Computed properties of HfIrAg (Cmcm)

HfIrAg was built from HfIrCu (Cmcm) by replacing Cu by Ag.

r2SCAN: meta-GGA DFT (our DFT code), gave the structure
HSE06: hybrid DFT (our DFT code), relaxed for itself
PBEsol: plane-wave DFT (our DFT code), relaxed for itself
HISS: hybrid DFT (our DFT code), relaxed for itself

Computing times, on virtual CPUs of a shared AMD EPYC server
Method | k-points | One run
r2SCAN (our DFT code) | 9×9×7 | 65 s on 1 CPU
PBEsol (our DFT code) | 9×9×7 | 42 s on 1 CPU
OFR2 (VASP) | 9×9×7 | not given
r2SCAN+rVV10 (our DFT code) | 9×9×7 | 39 s on 1 CPU
HISS (our DFT code) | 7×7×6 | 81 s on 6 CPUs
HSE06 (our DFT code) | 7×7×6 | 1.7 min on 6 CPUs
One run is the wall time to compute the 6-atom cell from scratch, at fixed geometry with those k-points, plus any analysis of its bands, orbitals and charges, which differs between methods.

HSE06 tends to make a metal's bands too wide and its moments too large, so a GGA is often nearer to measurement. HISS tends to make a metal's bands too wide and its moments too large, so a GGA is often nearer to measurement. HISS is a doubly range-separated hybrid on PBE, with exact exchange only at middle range. The density of states is a broadened average over interpolated bands, and can be 20% or more from the value at the Fermi level itself.

{"space_group": "Cmcm (No. 63)", "abc_angstrom": [4.485, 8.886, 5.304], "angles": [90, 90, 90], "sites": [["Ag", "4a", 0, 0, 0], ["Hf", "4c", 0, 0.6986, 0.25], ["Ir", "4c", 0, 0.3777, 0.25]]}

Property | Method and value
Formation energy (eV/atom) | r2SCAN gives −0.509, HSE06 gives −0.514, PBEsol gives −0.460
Volume per atom (Å³) | r2SCAN gives 17.61, HSE06 gives 17.68, PBEsol gives 17.26, HISS gives 17.60
Bulk modulus (GPa) | r2SCAN gives 178, PBEsol gives 185
Density of states at E_F (states/eV per atom) | r2SCAN gives 0.39, HSE06 gives 0.32, PBEsol gives 0.41, HISS gives 0.32
Shear modulus (GPa) | r2SCAN gives 55, PBEsol gives 58
Debye temperature from elasticity (K) | r2SCAN gives 246, PBEsol gives 251
Highest phonon at Γ (cm⁻¹) | HSE06 gives 243, PBEsol gives 243

It has no band gap in r2SCAN, and the states at the Fermi level are mainly Hf d and Ir d. It has none in HISS or HSE06 either.

At 0 K, PBEsol finds no imaginary vibration at the zone centre. The machine-learned potential SevenNet-0 relaxes the crystal into a higher symmetry, or very nearly so.